Ca2Cd2P3 (C2/m)

Ca2Cd2P3 was built from Sr2Zn2P3 (C2/m) by replacing Zn by Cd, then replacing Sr by Ca.

How was it computed?
We optimised the atoms and lattice with plane-wave HSE06 in VASP, keeping the symmetry. For comparison we relaxed it with r2SCAN (VASP), the machine-learned potential PET-OMAD-S and PBEsol (VASP).

Computing times, on virtual CPUs of a shared Intel Xeon server
Method | k-points | One run
HSE06 (VASP) | 3×3×3 | 12 min on 16 CPUs
PBEsol (VASP) | 6×6×6 | 2.4 min on 6 CPUs
r2SCAN (VASP) | 6×6×6 | 4.5 min on 8 CPUs
MGGAC (VASP) | 6×6×6 | 7.3 min on 4 CPUs
PET-OMAD-S | n/a | under 1 s on 1 CPU
One run is the wall time to compute the 14-atom cell from scratch, at fixed geometry with those k-points, plus any analysis of its bands, orbitals and charges, which differs between methods. Semilocal runs correct the energies, forces and stresses of HSE06 (VASP) for a coarse k-mesh, and a single run's time leaves them out.

The formation energy's elemental references include orthorhombic P. The HSE06 k-mesh is coarse, which can put its gap about 0.1 eV off.

Where are the atoms?
{"space_group": "C2/m (No. 12)", "abc_angstrom": [15.649, 4.255, 11.699], "angles": [90, 126.24, 90], "sites": [["P", "4i", 0.8679, 0, 0.0249], ["P", "4i", 0.6592, 0, 0.3183], ["P", "4i", 0.4222, 0, 0.3906], ["Cd", "4i", 0.0926, 0, 0.1606], ["Cd", "4i", 0.4506, 0, 0.1865], ["Ca", "4i", 0.1149, 0, 0.4628], ["Ca", "4i", 0.7701, 0, 0.1731]]}

What is known of its stability?
At 0 K, PET-OMAD-S finds no imaginary vibration in a supercell of 28 atoms.

What does the calculation predict?
Property | HSE06 | r2SCAN | PET-OMAD-S | PBEsol
Band gap (eV) | 1.28 | 0.89 | n/a | 0.55
Formation energy (eV/atom) | −0.768 | −0.840 | −0.732 | −0.721
Volume per atom (Å³) | 22.44 | 22.40 | 21.51 | 21.59
Bulk modulus (GPa) | n/a | n/a | 58 | n/a
Harmonic-mean electron mass (m_e) | n/a | 0.272 | n/a | 0.234
Harmonic-mean hole mass (m_e) | n/a | 0.37 | n/a | 0.32

In HSE06 the gap is indirect.